Relaxed structures: SnSiC2

The Si and Sn atoms of SnSiC2 were arranged in different patterns on the sites that they share. All patterns used one cell of 16 atoms with 8 of these sites, and the atoms and the lattice relaxed.

SnSiC2 (P3m1), P3m1 order with 38% unlike pairs, relaxed in PBE (VASP):
{"group": "P3m1", "cell": {"a": 3.346, "c": 22.05}, "sites": [["C", "1a", 0, 0, 0.0052], ["C", "1a", 0, 0, 0.2549], ["C", "1a", 0, 0, 0.5047], ["C", "1a", 0, 0, 0.7537], ["C", "1b", "1/3", "2/3", 0.1153], ["C", "1b", "1/3", "2/3", 0.6416], ["C", "1c", "2/3", "1/3", 0.3651], ["C", "1c", "2/3", "1/3", 0.8656], ["Si", "1a", 0, 0, 0.0895], ["Si", "1a", 0, 0, 0.3393], ["Si", "1a", 0, 0, 0.8397], ["Si", "1b", "1/3", "2/3", 0.7262], ["Sn", "1a", 0, 0, 0.6028], ["Sn", "1b", "1/3", "2/3", 0.2161], ["Sn", "1c", "2/3", "1/3", 0.466], ["Sn", "1c", "2/3", "1/3", 0.9663]]}

SnSiC2 (P3m1), P3m1 order with 25% unlike pairs, relaxed in PBE (VASP):
{"group": "P3m1", "cell": {"a": 3.347, "c": 22.059}, "sites": [["C", "1a", 0, 0, 0.0075], ["C", "1a", 0, 0, 0.2564], ["C", "1a", 0, 0, 0.4819], ["C", "1a", 0, 0, 0.7579], ["C", "1b", "1/3", "2/3", 0.1443], ["C", "1b", "1/3", "2/3", 0.6211], ["C", "1c", "2/3", "1/3", 0.3693], ["C", "1c", "2/3", "1/3", 0.8679], ["Si", "1a", 0, 0, 0.3423], ["Si", "1a", 0, 0, 0.8422], ["Si", "1b", "1/3", "2/3", 0.229], ["Si", "1c", "2/3", "1/3", 0.4557], ["Sn", "1a", 0, 0, 0.1057], ["Sn", "1a", 0, 0, 0.5826], ["Sn", "1b", "1/3", "2/3", 0.7193], ["Sn", "1c", "2/3", "1/3", 0.9689]]}

SnSiC2 (P3m1), P3m1 order with 12% unlike pairs, relaxed in PBE (VASP):
{"group": "P3m1", "cell": {"a": 3.349, "c": 22.053}, "sites": [["C", "1a", 0, 0, 0.0252], ["C", "1a", 0, 0, 0.2503], ["C", "1a", 0, 0, 0.4758], ["C", "1a", 0, 0, 0.7519], ["C", "1b", "1/3", "2/3", 0.1364], ["C", "1b", "1/3", "2/3", 0.615], ["C", "1c", "2/3", "1/3", 0.3632], ["C", "1c", "2/3", "1/3", 0.8884], ["Si", "1a", 0, 0, 0.1096], ["Si", "1a", 0, 0, 0.3363], ["Si", "1b", "1/3", "2/3", 0.2228], ["Si", "1c", "2/3", "1/3", 0.4497], ["Sn", "1a", 0, 0, 0.5767], ["Sn", "1a", 0, 0, 0.8502], ["Sn", "1b", "1/3", "2/3", 0.7136], ["Sn", "1c", "2/3", "1/3", 0.9868]]}
